LuCoGe3 (Cmmm)

The starting structure is that of LuNiGe3 (Cmmm), with Ni replaced by Co.

Method
VASP relaxed the atoms and the lattice in PBE, with PBE PAW potentials (Co, Ge_d, Lu_3), a 520 eV cutoff, Gaussian smearing of 0.1 eV and 7×6×6 k-points along the computed cell's own vectors. The spins are collinear and spin–orbit coupling is left out, so no moment has an orbital part. An atom's moment is the part within a sphere round it, so the atoms' moments needn't add up to the cell's.

Computing times, on virtual CPUs of a shared server
Method | k-points | Work | Runs | Total CPU time
PBE (VASP) | 7×6×6 | 1 cell of 10 atoms, relaxed | 7 | 7.2 h
A total includes any relaxation, mostly from another method's geometry, and further runs for band edges, spin states, other properties or references, whose cells and meshes can differ.

The PBE formation energy is against the pure elements, each relaxed by the same method, and has no fitted corrections. In a test on known compounds, such values lay typically 0.05 eV per atom from measured enthalpies, and over 0.18 in one case of ten. It doesn't show whether the crystal is stable against other compounds.

Structure
The crystal is orthorhombic (Cmmm). Its 10-atom cell in JSON:
{"lattice_angstrom": [[0.0, 0.0, -4.0322], [-4.077, 0.0, 0.0], [-2.0385, 10.8138, 0.0]], "species": ["Co", "Co", "Ge", "Ge", "Ge", "Ge", "Ge", "Ge", "Lu", "Lu"], "fractional": [[0.0, 0.3892, 0.2216], [0.0, 0.6108, 0.7784], [0.0, 0.2848, 0.4304], [0.0, 0.7152, 0.5696], [0.5, 0.4423, 0.1154], [0.5, 0.5577, 0.8846], [0.0, 0.0581, 0.8837], [0.0, 0.9419, 0.1163], [0.5, 0.1685, 0.663], [0.5, 0.8315, 0.337]]}

Spin moments in μB, in the same order of atoms:
PBE: 0.00 0.00 0.00 0.00 0.00 0.00 0.00 0.00 0.00 0.00

Results
Net spin moment of the 10-atom cell: PBE gives 0.00 μB
Formation energy: PBE gives −0.474 eV/atom
Volume: PBE gives 17.78 Å³ per atom

In PBE the state given has no atom with a moment of 0.1 μB or more, and no gap or one of under 0.1 eV. Its spins started with sizes of 2.5 μB on Co. The crystal was first relaxed from a start with parallel spins, and two other patterns of signs were then tried at that geometry. Both ended with much the same moments as the first. An order that wasn't tried may lie lower. The relaxation kept the symmetry of the atoms and their starting spins. Any distortions of under 0.02 Å were then averaged out.